Relaxed structures: La2O2Se

Films of La2O2Se with (11-20) faces were cut to different thicknesses. Each has the bulk's composition, and bare surfaces. The in-plane lattice was held at the bulk's, and all atoms relaxed.

The (11-20) surface of La2O2Se (P-3m1), 4.0 Å film, relaxed in PBEsol (VASP):
10
Lattice="7.0934 0 0 0 7.0074 0 0 0 15.023" pbc="T T F"
Se 0 3.504 6.35
O 2.718 1.074 6.661
La 5.052 1.125 6.733
La 2.042 5.882 6.733
O 4.376 5.934 6.661
La 2.042 2.379 8.29
La 5.052 4.629 8.29
O 4.376 2.43 8.362
O 2.718 4.577 8.362
Se 0 0 8.673

The (11-20) surface of La2O2Se (P-3m1), 6.1 Å film, relaxed in PBEsol (VASP):
15
Lattice="7.0934 0 0 0 7.0074 0 0 0 17.0459" pbc="T T F"
Se 0 3.504 6.336
La 4.949 1.145 6.622
La 2.144 5.863 6.622
O 2.701 1.051 6.695
O 4.392 5.957 6.695
Se 0 0 8.523
O 4.454 2.315 8.523
La 1.931 2.361 8.523
La 5.163 4.646 8.523
O 2.64 4.693 8.523
O 2.701 1.051 10.351
La 4.949 1.145 10.424
La 2.144 5.863 10.424
O 4.392 5.957 10.351
Se 0 3.504 10.71

The (11-20) surface of La2O2Se (P-3m1), 8.1 Å film, relaxed in PBEsol (VASP):
20
Lattice="7.0934 0 0 0 7.0074 0 0 0 19.0689" pbc="T T F"
Se 0 3.504 6.349
O 2.721 1.062 6.685
La 4.983 1.148 6.659
La 2.111 5.859 6.659
O 4.372 5.945 6.685
La 2 2.357 8.442
La 5.093 4.651 8.442
Se 0 0 8.495
O 4.452 2.323 8.527
O 2.642 4.685 8.527
O 2.642 1.181 10.542
O 4.452 5.826 10.542
La 5.093 1.147 10.627
Se 0 3.504 10.574
La 2 5.861 10.627
La 2.111 2.355 12.409
O 4.372 2.441 12.384
O 2.721 4.566 12.384
La 4.983 4.652 12.409
Se 0 0 12.72
